Relaxed structures: MgZn3Hg2S5Se

In MgZn3Hg2S5Se, every Mg atom was replaced by Be, Cd or Pb. Each began in the structure of MgZn3Hg2S5Se, and the atoms and the lattice relaxed within its symmetry.

MgZn3Hg2S5Se (Cm), relaxed in HSE06 (our DFT code):
{"group": "Cm", "cell": {"a": 17.592, "b": 3.99, "c": 8.003, "beta": 103.31}, "sites": [["Hg", "2a", 0.0104, 0, 0.002], ["Hg", "2a", 0.3326, 0, 0.6507], ["Mg", "2a", 0.3241, 0, 0.1808], ["S", "2a", 0.0893, 0, 0.31], ["S", "2a", 0.0906, 0, 0.7787], ["S", "2a", 0.2395, 0.5, 0.1256], ["S", "2a", 0.2405, 0.5, 0.6161], ["S", "2a", 0.4266, 0, 0.4525], ["Se", "2a", 0.4114, 0, 0.9682], ["Zn", "2a", 0.0046, 0, 0.4999], ["Zn", "2a", 0.163, 0.5, 0.3357], ["Zn", "2a", 0.1672, 0.5, 0.8299]]}

MgZn3Hg2S5Se (Cm), relaxed in r2SCAN+rVV10 (our DFT code):
{"group": "Cm", "cell": {"a": 17.5, "b": 3.949, "c": 7.947, "beta": 103.5}, "sites": [["Hg", "2a", 0.0111, 0, 0.9996], ["Hg", "2a", 0.3334, 0, 0.6482], ["Mg", "2a", 0.3235, 0, 0.1825], ["S", "2a", 0.0892, 0, 0.311], ["S", "2a", 0.0914, 0, 0.7773], ["S", "2a", 0.238, 0.5, 0.1264], ["S", "2a", 0.2395, 0.5, 0.6163], ["S", "2a", 0.4283, 0, 0.4524], ["Se", "2a", 0.4103, 0, 0.9694], ["Zn", "2a", 0.0054, 0, 0.5002], ["Zn", "2a", 0.1622, 0.5, 0.3362], ["Zn", "2a", 0.1677, 0.5, 0.8305]]}

BeZn3Hg2S5Se (Cm), relaxed in PBEsol (our DFT code):
{"group": "Cm", "cell": {"a": 16.967, "b": 3.845, "c": 7.828, "beta": 104.32}, "sites": [["Be", "2a", 0.3271, 0, 0.18], ["Hg", "2a", 0.004, 0, 0.0009], ["Hg", "2a", 0.3349, 0, 0.6441], ["S", "2a", 0.0868, 0, 0.78], ["S", "2a", 0.0925, 0, 0.3076], ["S", "2a", 0.2385, 0.5, 0.6241], ["S", "2a", 0.2561, 0.5, 0.1399], ["S", "2a", 0.4183, 0, 0.4257], ["Se", "2a", 0.3993, 0, 0.9816], ["Zn", "2a", 0.0027, 0, 0.4873], ["Zn", "2a", 0.1699, 0.5, 0.3332], ["Zn", "2a", 0.17, 0.5, 0.8454]]}

BeZn3Hg2S5Se (Cm), relaxed in r2SCAN (our DFT code):
{"group": "Cm", "cell": {"a": 17.094, "b": 3.868, "c": 7.892, "beta": 104.45}, "sites": [["Be", "2a", 0.3274, 0, 0.1801], ["Hg", "2a", 0.0038, 0, 0.9991], ["Hg", "2a", 0.3355, 0, 0.6447], ["S", "2a", 0.0868, 0, 0.7796], ["S", "2a", 0.0922, 0, 0.3072], ["S", "2a", 0.2384, 0.5, 0.6245], ["S", "2a", 0.2556, 0.5, 0.1406], ["S", "2a", 0.4183, 0, 0.4261], ["Se", "2a", 0.3991, 0, 0.9823], ["Zn", "2a", 0.003, 0, 0.4865], ["Zn", "2a", 0.1697, 0.5, 0.3343], ["Zn", "2a", 0.1703, 0.5, 0.8451]]}

BeZn3Hg2S5Se (Cm), relaxed in r2SCAN+rVV10 (our DFT code):
{"group": "Cm", "cell": {"a": 17.021, "b": 3.846, "c": 7.866, "beta": 104.59}, "sites": [["Be", "2a", 0.327, 0, 0.1803], ["Hg", "2a", 0.0037, 0, 0.9977], ["Hg", "2a", 0.3361, 0, 0.6441], ["S", "2a", 0.0868, 0, 0.7793], ["S", "2a", 0.092, 0, 0.3067], ["S", "2a", 0.2384, 0.5, 0.6252], ["S", "2a", 0.2555, 0.5, 0.1414], ["S", "2a", 0.4186, 0, 0.4258], ["Se", "2a", 0.3987, 0, 0.9825], ["Zn", "2a", 0.0032, 0, 0.4864], ["Zn", "2a", 0.1696, 0.5, 0.3347], ["Zn", "2a", 0.1705, 0.5, 0.8459]]}

CdZn3Hg2S5Se (Cm), relaxed in PBEsol (our DFT code):
{"group": "Cm", "cell": {"a": 17.563, "b": 3.962, "c": 7.955, "beta": 103.22}, "sites": [["Cd", "2a", 0.3245, 0, 0.181], ["Hg", "2a", 0.0133, 0, 0.0031], ["Hg", "2a", 0.3314, 0, 0.648], ["S", "2a", 0.0889, 0, 0.3127], ["S", "2a", 0.0919, 0, 0.777], ["S", "2a", 0.2332, 0.5, 0.1224], ["S", "2a", 0.2396, 0.5, 0.6149], ["S", "2a", 0.43, 0, 0.4605], ["Se", "2a", 0.414, 0, 0.963], ["Zn", "2a", 0.0053, 0, 0.5028], ["Zn", "2a", 0.1612, 0.5, 0.3373], ["Zn", "2a", 0.1665, 0.5, 0.8272]]}

CdZn3Hg2S5Se (Cm), relaxed in r2SCAN (our DFT code):
{"group": "Cm", "cell": {"a": 17.712, "b": 3.987, "c": 8.016, "beta": 103.25}, "sites": [["Cd", "2a", 0.1756, 0.5, 0.8188], ["Hg", "2a", 0.1683, 0.5, 0.351], ["Hg", "2a", 0.4865, 0.5, 0.9978], ["S", "2a", 0.0697, 0.5, 0.5391], ["S", "2a", 0.2606, 0, 0.3852], ["S", "2a", 0.2673, 0, 0.8777], ["S", "2a", 0.408, 0.5, 0.2237], ["S", "2a", 0.4111, 0.5, 0.6872], ["Se", "2a", 0.086, 0.5, 0.0362], ["Zn", "2a", 0.3335, 0, 0.1733], ["Zn", "2a", 0.3389, 0, 0.6624], ["Zn", "2a", 0.4944, 0.5, 0.4976]]}

CdZn3Hg2S5Se (Cm), relaxed in r2SCAN+rVV10 (our DFT code):
{"group": "Cm", "cell": {"a": 17.641, "b": 3.965, "c": 7.977, "beta": 103.29}, "sites": [["Cd", "2a", 0.3242, 0, 0.1821], ["Hg", "2a", 0.0137, 0, 0.0013], ["Hg", "2a", 0.3319, 0, 0.6487], ["S", "2a", 0.0886, 0, 0.3126], ["S", "2a", 0.0922, 0, 0.776], ["S", "2a", 0.2325, 0.5, 0.1224], ["S", "2a", 0.2395, 0.5, 0.6147], ["S", "2a", 0.4305, 0, 0.4611], ["Se", "2a", 0.4138, 0, 0.9644], ["Zn", "2a", 0.0055, 0, 0.5024], ["Zn", "2a", 0.1608, 0.5, 0.3375], ["Zn", "2a", 0.1668, 0.5, 0.8268]]}

PbZn3Hg2S5Se (Cm), relaxed in PBEsol (our DFT code):
{"group": "Cm", "cell": {"a": 17.899, "b": 3.966, "c": 7.891, "beta": 97.22}, "sites": [["Hg", "2a", 0.0095, 0, 0.02], ["Hg", "2a", 0.3349, 0, 0.6611], ["Pb", "2a", 0.3136, 0, 0.2231], ["S", "2a", 0.0905, 0, 0.3074], ["S", "2a", 0.0928, 0, 0.7809], ["S", "2a", 0.2241, 0.5, 0.0747], ["S", "2a", 0.2426, 0.5, 0.5829], ["S", "2a", 0.4464, 0, 0.49], ["Se", "2a", 0.4101, 0, 0.9706], ["Zn", "2a", 0.0127, 0, 0.527], ["Zn", "2a", 0.1601, 0.5, 0.3169], ["Zn", "2a", 0.1626, 0.5, 0.7955]]}

PbZn3Hg2S5Se (Cm), relaxed in r2SCAN (our DFT code):
{"group": "Cm", "cell": {"a": 18.071, "b": 3.99, "c": 7.963, "beta": 97.23}, "sites": [["Hg", "2a", 0.165, 0.5, 0.3383], ["Hg", "2a", 0.4895, 0.5, 0.9804], ["Pb", "2a", 0.186, 0.5, 0.7808], ["S", "2a", 0.0535, 0.5, 0.5084], ["S", "2a", 0.258, 0, 0.4167], ["S", "2a", 0.2765, 0, 0.9244], ["S", "2a", 0.407, 0.5, 0.2204], ["S", "2a", 0.4096, 0.5, 0.6919], ["Se", "2a", 0.0895, 0.5, 0.0296], ["Zn", "2a", 0.3373, 0, 0.2039], ["Zn", "2a", 0.3403, 0, 0.6822], ["Zn", "2a", 0.4876, 0.5, 0.4731]]}

PbZn3Hg2S5Se (Cm), relaxed in r2SCAN+rVV10 (our DFT code):
{"group": "Cm", "cell": {"a": 17.989, "b": 3.964, "c": 7.895, "beta": 96.86}, "sites": [["Hg", "2a", 0.1648, 0.5, 0.3321], ["Hg", "2a", 0.4895, 0.5, 0.98], ["Pb", "2a", 0.1874, 0.5, 0.7751], ["S", "2a", 0.054, 0.5, 0.5094], ["S", "2a", 0.2572, 0, 0.42], ["S", "2a", 0.2756, 0, 0.9283], ["S", "2a", 0.4071, 0.5, 0.2216], ["S", "2a", 0.4092, 0.5, 0.6925], ["Se", "2a", 0.0898, 0.5, 0.0253], ["Zn", "2a", 0.3372, 0, 0.2069], ["Zn", "2a", 0.3401, 0, 0.6853], ["Zn", "2a", 0.4881, 0.5, 0.4735]]}

PbZn3Hg2S5Se (Cm), relaxed in LDA (CP2K):
{"group": "Cm", "cell": {"a": 17.738, "b": 3.922, "c": 7.82, "beta": 97.03}, "sites": [["Hg", "2a", 0.1659, 0.5, 0.3452], ["Hg", "2a", 0.4915, 0.5, 0.9747], ["Pb", "2a", 0.1852, 0.5, 0.7816], ["S", "2a", 0.0529, 0.5, 0.5117], ["S", "2a", 0.2585, 0, 0.4165], ["S", "2a", 0.2747, 0, 0.9252], ["S", "2a", 0.4076, 0.5, 0.2157], ["S", "2a", 0.409, 0.5, 0.6906], ["Se", "2a", 0.091, 0.5, 0.0331], ["Zn", "2a", 0.3378, 0, 0.2026], ["Zn", "2a", 0.339, 0, 0.6829], ["Zn", "2a", 0.4868, 0.5, 0.4702]]}

CdZn3Hg2S5Se (Cm), held on the lattice of MgZn3Hg2S5Se, relaxed in HSE06 (our DFT code):
{"group": "Cm", "cell": {"a": 17.591, "b": 3.991, "c": 8.003, "beta": 103.3}, "sites": [["Cd", "2a", 0.1753, 0.5, 0.8205], ["Hg", "2a", 0.1685, 0.5, 0.3493], ["Hg", "2a", 0.4867, 0.5, 0.997], ["S", "2a", 0.0712, 0.5, 0.5394], ["S", "2a", 0.2595, 0, 0.3846], ["S", "2a", 0.2662, 0, 0.8779], ["S", "2a", 0.4086, 0.5, 0.2228], ["S", "2a", 0.4114, 0.5, 0.6881], ["Se", "2a", 0.0852, 0.5, 0.0366], ["Zn", "2a", 0.3335, 0, 0.1733], ["Zn", "2a", 0.3386, 0, 0.6627], ["Zn", "2a", 0.4953, 0.5, 0.4978]]}

CdZn3Hg2S5Se (Cm), held on the lattice of MgZn3Hg2S5Se, relaxed in PBEsol (our DFT code):
{"group": "Cm", "cell": {"a": 17.462, "b": 3.947, "c": 7.913, "beta": 103.22}, "sites": [["Cd", "2a", 0.3243, 0, 0.1816], ["Hg", "2a", 0.0134, 0, 0.0026], ["Hg", "2a", 0.3314, 0, 0.6475], ["S", "2a", 0.0889, 0, 0.3128], ["S", "2a", 0.0921, 0, 0.7768], ["S", "2a", 0.2331, 0.5, 0.1225], ["S", "2a", 0.2397, 0.5, 0.6149], ["S", "2a", 0.4303, 0, 0.4605], ["Se", "2a", 0.4139, 0, 0.9633], ["Zn", "2a", 0.0053, 0, 0.5029], ["Zn", "2a", 0.161, 0.5, 0.3372], ["Zn", "2a", 0.1667, 0.5, 0.8273]]}

CdZn3Hg2S5Se (Cm), held on the lattice of MgZn3Hg2S5Se, relaxed in r2SCAN (our DFT code):
{"group": "Cm", "cell": {"a": 17.566, "b": 3.969, "c": 7.981, "beta": 103.45}, "sites": [["Cd", "2a", 0.1759, 0.5, 0.8181], ["Hg", "2a", 0.1681, 0.5, 0.3515], ["Hg", "2a", 0.4863, 0.5, 0.999], ["S", "2a", 0.0694, 0.5, 0.5388], ["S", "2a", 0.2605, 0, 0.3851], ["S", "2a", 0.2676, 0, 0.8775], ["S", "2a", 0.4078, 0.5, 0.2239], ["S", "2a", 0.4113, 0.5, 0.6873], ["Se", "2a", 0.0862, 0.5, 0.0354], ["Zn", "2a", 0.3332, 0, 0.1732], ["Zn", "2a", 0.3393, 0, 0.6625], ["Zn", "2a", 0.4944, 0.5, 0.4978]]}

CdZn3Hg2S5Se (Cm), held on the lattice of MgZn3Hg2S5Se, relaxed in r2SCAN+rVV10 (our DFT code):
{"group": "Cm", "cell": {"a": 17.498, "b": 3.949, "c": 7.947, "beta": 103.49}, "sites": [["Cd", "2a", 0.3239, 0, 0.1828], ["Hg", "2a", 0.0138, 0, 0.9999], ["Hg", "2a", 0.3322, 0, 0.6484], ["S", "2a", 0.0884, 0, 0.3124], ["S", "2a", 0.0925, 0, 0.7756], ["S", "2a", 0.2321, 0.5, 0.1227], ["S", "2a", 0.2396, 0.5, 0.6149], ["S", "2a", 0.4308, 0, 0.4614], ["Se", "2a", 0.4136, 0, 0.9653], ["Zn", "2a", 0.0055, 0, 0.5021], ["Zn", "2a", 0.1605, 0.5, 0.3375], ["Zn", "2a", 0.1672, 0.5, 0.827]]}
